Relaxed structures: GaAlN2

In GaAlN2, one N atom in 18 (next to 3 Al and 1 Ga) was replaced by C, O or P. All runs used one cell of 36 atoms, in which the atoms and the lattice relaxed.

C substituting for N (next to 3 Al and 1 Ga) in GaAlN2 (P3m1), 1 in 18, spin-polarized, relaxed in PBEsol (VASP):
{"group": "R3m", "cell": {"a": 9.456, "c": 15.366}, "sites": [["Al", "9b", 0.1067, 0.5534, 0.0018], ["Al", "9b", 0.1108, 0.2215, 0.6668], ["Al", "9b", 0.1108, 0.5554, 0.6657], ["C", "3a", 0, 0, 0.2932], ["Ga", "3a", 0, 0, 0.1669], ["Ga", "3a", 0, 0, 0.4998], ["Ga", "3a", 0, 0, 0.834], ["Ga", "18c", 0.0002, 0.3322, 0.1677], ["N", "3a", 0, 0, 0.6286], ["N", "3a", 0, 0, 0.9615], ["N", "9b", 0.1092, 0.5546, 0.1255], ["N", "9b", 0.1095, 0.5548, 0.7887], ["N", "9b", 0.111, 0.5555, 0.4574], ["N", "18c", 0.0004, 0.335, 0.2953]]}

O substituting for N (next to 3 Al and 1 Ga) in GaAlN2 (P3m1), 1 in 18, relaxed in PBEsol (VASP):
{"group": "R3m", "cell": {"a": 9.447, "c": 15.434}, "sites": [["Al", "9b", 0.1069, 0.5534, 0.003], ["Al", "9b", 0.1098, 0.5549, 0.6649], ["Al", "9b", 0.1111, 0.2222, 0.6664], ["Ga", "3a", 0, 0, 0.1599], ["Ga", "3a", 0, 0, 0.5011], ["Ga", "3a", 0, 0, 0.8332], ["Ga", "18c", 0.0013, 0.3344, 0.8339], ["N", "3a", 0, 0, 0.6287], ["N", "3a", 0, 0, 0.9613], ["N", "9b", 0.1078, 0.5539, 0.7878], ["N", "9b", 0.11, 0.555, 0.1253], ["N", "9b", 0.111, 0.5555, 0.4567], ["N", "18c", 0.0008, 0.3324, 0.2948], ["O", "3a", 0, 0, 0.3114]]}

P substituting for N (next to 3 Al and 1 Ga) in GaAlN2 (P3m1), 1 in 18, relaxed in PBEsol (VASP):
{"group": "R3m", "cell": {"a": 9.557, "c": 15.488}, "sites": [["Al", "9b", 0.0824, 0.5412, 0.0069], ["Al", "9b", 0.1074, 0.5537, 0.6637], ["Al", "9b", 0.1109, 0.2218, 0.6671], ["Ga", "3a", 0, 0, 0.1481], ["Ga", "3a", 0, 0, 0.4987], ["Ga", "3a", 0, 0, 0.8345], ["Ga", "18c", 0.0007, 0.3313, 0.1687], ["N", "3a", 0, 0, 0.6294], ["N", "3a", 0, 0, 0.9624], ["N", "9b", 0.1046, 0.5523, 0.7855], ["N", "9b", 0.1064, 0.5532, 0.1283], ["N", "9b", 0.1105, 0.5553, 0.4585], ["N", "18c", 0.0018, 0.3394, 0.2956], ["P", "3a", 0, 0, 0.291]]}
